Relaxed structures: NbO2

In NbO2 at 3 GPa, every Nb atom was replaced by Ti, V or Zr. Each began in the structure of NbO2, and the atoms and the lattice relaxed at 3 GPa within its symmetry.

TiO2 (I41/amd), at 3 GPa, relaxed in PBE (VASP):
{"group": "I4_1/amd", "origin": 2, "cell": {"a": 3.792, "c": 9.599}, "sites": [["O", "8e", 0, 0.25, 0.0828], ["Ti", "4a", 0, 0.25, 0.875]]}

VO2 (I41/amd), at 3 GPa, spin-polarized, relaxed in PBE (VASP):
{"group": "I4_1/amd", "origin": 2, "cell": {"a": 3.761, "c": 9.183}, "sites": [["O", "8e", 0, 0.25, 0.0851], ["V", "4a", 0, 0.25, 0.875]]}

ZrO2 (I41/amd), at 3 GPa, relaxed in PBE (VASP):
{"group": "I4_1/amd", "origin": 2, "cell": {"a": 4.015, "c": 10.679}, "sites": [["O", "8e", 0, 0.25, 0.0769], ["Zr", "4a", 0, 0.25, 0.875]]}
